Relaxed structures: ZrTe2

In ZrTe2, every Te atom was replaced by S or Se. Each began in the structure of ZrTe2, and the atoms and the lattice relaxed within its symmetry.

ZrS2 (P-3m1), relaxed in rev-vdW-DF2 (Quantum ESPRESSO):
{"group": "P-3m1", "cell": {"a": 3.656, "c": 5.827}, "sites": [["S", "2d", "1/3", "2/3", 0.2504], ["Zr", "1a", 0, 0, 0]]}

ZrSe2 (P-3m1), relaxed in PBE+D3(BJ) (our DFT code):
{"group": "P-3m1", "cell": {"a": 3.736, "c": 6.032}, "sites": [["Se", "2d", "1/3", "2/3", 0.265], ["Zr", "1a", 0, 0, 0]]}

ZrSe2 (P-3m1), relaxed in r2SCAN+rVV10 (our DFT code):
{"group": "P-3m1", "cell": {"a": 3.788, "c": 6.183}, "sites": [["Se", "2d", "1/3", "2/3", 0.2537], ["Zr", "1a", 0, 0, 0]]}

ZrSe2 (P-3m1), relaxed in LDA (CP2K):
{"group": "P-3m1", "cell": {"a": 3.7, "c": 6.0}, "sites": [["Se", "2d", "1/3", "2/3", 0.2634], ["Zr", "1a", 0, 0, 0]]}
